Crystal record: Sc2Au2Ag3 (C2/m)

This crystal was modelled from Sc2Au2Zn3 (C2/m) by replacing Zn by Ag.

Method
We optimised the atoms and lattice with plane-wave r2SCAN in VASP, keeping the symmetry. For comparison we relaxed it with PBEsol (VASP) and the machine-learned potential PET-MAD-S 1.6.

Computing times, on virtual CPUs of a shared AMD EPYC server
Method | k-points | One run
r2SCAN (VASP) | 10×10×7 | 4 min on 16 CPUs
PBEsol (VASP) | 10×10×7 | 2.7 min on 4 CPUs
PET-MAD-S 1.6 | n/a | under 1 s on 1 CPU
One run is the wall time to compute the 7-atom cell from scratch, at fixed geometry with those k-points, plus any analysis of its bands, orbitals and charges, which differs between methods.

The cell's proportions changed by 29% as it relaxed. The density of states is a broadened average over interpolated bands, and can be 20% or more from the value at the Fermi level itself.

Structure
data_Sc2Au2Ag3
_symmetry_space_group_name_H-M 'C2/m'
_symmetry_Int_Tables_number 12
_cell_length_a 9.286
_cell_length_b 4.033
_cell_length_c 6.855
_cell_angle_alpha 90
_cell_angle_beta 96.88
_cell_angle_gamma 90
loop_
_atom_site_label
_atom_site_fract_x
_atom_site_fract_y
_atom_site_fract_z
Sc1 0.4156 0 0.2685
Ag1 0 0 0
Ag2 0.1386 0 0.4349
Au1 0.7072 0 0.1456

Properties
Formation energy (eV/atom): r2SCAN gives −0.453, PBEsol gives −0.463, PET-MAD-S 1.6 gives −0.451
Volume per atom (Å³): r2SCAN gives 18.20, PBEsol gives 17.60, PET-MAD-S 1.6 gives 18.23
Bulk modulus (GPa): PET-MAD-S 1.6 gives 93
Density of states at E_F (states/eV per atom): r2SCAN gives 0.33, PBEsol gives 0.36

It has no band gap in r2SCAN.

Stability
At 0 K, PET-MAD-S 1.6 finds no imaginary vibration in a supercell of 56 atoms.